Relaxed structures: NbSSe

A second layer was laid on a sheet of NbSSe, in different stackings. The atoms and the in-plane lattice relaxed, and the threefold axis kept the layers from sliding.

A sheet of NbSSe, relaxed in PBE+D3(BJ) (GPAW):
3
Lattice="3.3706 0 0 -1.6853 2.919 0 0 0 16.247" pbc="T T F"
Se 0 1.946 6.501
Nb 0 0 8.235
S 0 1.946 9.744

A sheet of NbSSe, two layers, parallel, Se over Nb, relaxed in PBE+D3(BJ) (GPAW):
6
Lattice="3.3637 0 0 -1.6818 2.913 0 0 0 22.4852" pbc="T T F"
Se 0 0 6.562
Nb 1.682 0.971 8.298
S 0 0 9.807
Se 1.682 0.971 12.68
Nb 0 1.942 14.41
S 1.682 0.971 15.926

A sheet of NbSSe, two layers, parallel, Se over S, relaxed in PBE+D3(BJ) (GPAW):
6
Lattice="3.3658 0 0 -1.6829 2.9149 0 0 0 23.1852" pbc="T T F"
Se 0 0 6.691
Nb 1.683 0.972 8.432
S 0 0 9.932
Se 0 0 13.253
Nb 1.683 0.972 14.979
S 0 0 16.495

A sheet of NbSSe, two layers, parallel, Se over a hollow, relaxed in PBE+D3(BJ) (GPAW):
6
Lattice="3.364 0 0 -1.682 2.9133 0 0 0 22.4852" pbc="T T F"
Se 0 0 6.586
Nb 1.682 0.971 8.326
S 0 0 9.831
Se 0 1.942 12.655
Nb 0 0 14.386
S 0 1.942 15.897

A sheet of NbSSe, two layers, turned 180°, Se over S, relaxed in PBE+D3(BJ) (GPAW):
6
Lattice="3.3655 0 0 -1.6827 2.9146 0 0 0 23.1852" pbc="T T F"
Se 0 0 6.684
Nb 1.683 0.972 8.424
S 0 0 9.926
Se 0 0 13.259
Nb 0 1.943 14.987
S 0 0 16.502
